Crystal record: SrCu5Te6 (C2/m)

SrCu5Te6 was built from SrCa5Te6 (C2/m) by replacing Ca by Cu.

How was it computed?
The geometry is from r2SCAN (VASP, 500 eV cutoff) under symmetry constraints. Values from PBEsol (VASP) and the machine-learned potential PET-MAD-S 1.6 follow a separate relaxation.

Computing times, on virtual CPUs of a shared Intel Xeon server
Method | k-points | One run
r2SCAN (VASP) | 5×5×5 | 4.1 min on 16 CPUs
PBEsol (VASP) | 5×5×5 | 5.2 min on 2 CPUs
PET-MAD-S 1.6 | n/a | under 1 s on 1 CPU
One run is the wall time to compute the 12-atom cell from scratch, at fixed geometry with those k-points, plus any analysis of its bands, orbitals and charges, which differs between methods.

An atom moved by 0.9 Å as the cell relaxed, so its bonds may not be those that it was built with. A machine-learned potential finds that this structure, once disturbed, distorts and gains at least 11 meV per atom. The density of states is a broadened average over interpolated bands, and can be 20% or more from the value at the Fermi level itself.

Where are the atoms?
The crystal is monoclinic (C2/m). Its primitive cell in fractional coordinates:
a, b, c = 7.222, 7.222, 7.035 Å; α, β, γ = 102.76°, 102.76°, 114.57°
Cu 0.5 0.5 0.5
Cu 0.7318 0.2682 0
Cu 0.2682 0.7318 0
Cu 0.8312 0.1688 0.5
Cu 0.1688 0.8312 0.5
Sr 0 0 0
Te 0.2085 0.2085 0.6543
Te 0.7915 0.7915 0.3457
Te 0.8325 0.4814 0.7629
Te 0.1675 0.5186 0.2371
Te 0.5186 0.1675 0.2371
Te 0.4814 0.8325 0.7629

What does the calculation predict?
Property | r2SCAN | PBEsol | PET-MAD-S 1.6
Formation energy (eV/atom) | −0.271 | −0.196 | −0.277
Volume per atom (Å³) | 25.38 | 24.17 | 25.24
Bulk modulus (GPa) | n/a | n/a | 48
Density of states within 0.4 eV of E_F (states/eV per atom) | 0.39 | 0.43 | n/a

It has no band gap in r2SCAN, and the states at the Fermi level are mainly Te p and Cu d.

What is known of its stability?
At 0 K, PET-MAD-S 1.6 finds no imaginary vibration at the zone centre.